Relaxed structures: Sn2S3Se

One point defect at a time was put into Sn2S3Se: S-on-Se antisite; Sn vacancy (next to 5 S and 1 Se); Li interstitial. The perfect cell has 24 atoms. Its lattice was held, and the atoms relaxed.

A neutral S-on-Se antisite in Sn2S3Se (Imm2), 24-atom cell, relaxed in PBEsol (GPAW):
24
Lattice="0 -7.3486 0 -7.4646 0 0 0 0 -10.4455" pbc="T T T"
Se 0 -5.594 -9.188
S -3.732 -5.471 -9.156
S -3.732 -1.878 -9.164
Se 0 -1.75 -9.195
Sn -5.576 -3.676 -9.141
Sn -1.888 -3.676 -9.141
S -5.66 -3.657 -6.551
S -1.804 -3.657 -6.551
S -5.649 -7.321 -6.471
S -1.816 -7.321 -6.471
Sn 0 -5.499 -6.498
Sn 0 -1.809 -6.503
Se -3.732 -1.922 -3.979
Sn -5.607 -7.337 -3.909
Sn -1.858 -7.337 -3.909
S -3.732 -5.553 -3.872
S 0 -5.54 -3.921
S 0 -1.783 -3.931
Sn -3.732 -5.513 -1.299
S -5.539 -3.685 -1.273
S -1.926 -3.685 -1.273
Sn -3.732 -1.857 -1.297
S -5.536 -0.005 -1.327
S -1.928 -0.005 -1.327

A neutral Sn vacancy (next to 5 S and 1 Se) in Sn2S3Se (Imm2), 24-atom cell, relaxed in PBEsol (GPAW):
23
Lattice="0 -7.3486 0 -7.4646 0 0 0 0 -10.4455" pbc="T T T"
Se 0 -1.765 -9.286
S -3.732 -1.645 -9.298
S -3.732 -5.407 -9.24
Sn -5.427 -3.455 -9.205
Sn -2.038 -3.455 -9.205
Se 0 -5.841 -6.963
S -5.639 -3.782 -6.786
S -1.826 -3.782 -6.786
S -5.737 -0.037 -6.627
S -1.728 -0.037 -6.627
Sn 0 -2.015 -6.545
Se -3.732 -1.843 -4.16
Sn -5.695 -7.261 -4.026
Sn -1.769 -7.261 -4.026
Se -3.732 -5.375 -4.033
S 0 -1.841 -4.025
S 0 -5.572 -3.724
Sn -3.732 -1.838 -1.501
Sn -3.732 -5.562 -1.374
S -5.533 -0.055 -1.42
S -1.932 -0.055 -1.42
S -5.556 -3.714 -1.282
S -1.908 -3.714 -1.282

A neutral Li interstitial in Sn2S3Se (Imm2), 24-atom cell, relaxed in PBEsol (GPAW):
25
Lattice="0 -7.3486 0 -7.4646 0 0 0 0 -10.4455" pbc="T T T"
Se -7.461 -5.633 -9.201
S -3.753 -5.472 -9.166
Sn -5.609 -3.674 -9.155
S -3.753 -1.877 -9.166
Se -7.461 -1.715 -9.201
Sn -1.87 -3.674 -9.128
Li -5.326 0 -8.979
S -5.675 -3.674 -6.561
Sn -0.028 -5.513 -6.489
S -1.836 -3.674 -6.527
Sn -0.028 -1.835 -6.489
S -5.677 0 -6.504
S -1.832 0 -6.498
Se -3.742 -5.408 -3.992
Se -3.742 -1.94 -3.992
S -0.018 -5.539 -3.923
S -0.018 -1.81 -3.923
Sn -5.631 0 -3.887
Sn -1.86 0 -3.923
Sn -3.718 -5.491 -1.32
S -5.548 -3.674 -1.275
S -1.901 -3.674 -1.266
Sn -3.718 -1.858 -1.32
S -5.521 0 -1.255
S -1.923 0 -1.329
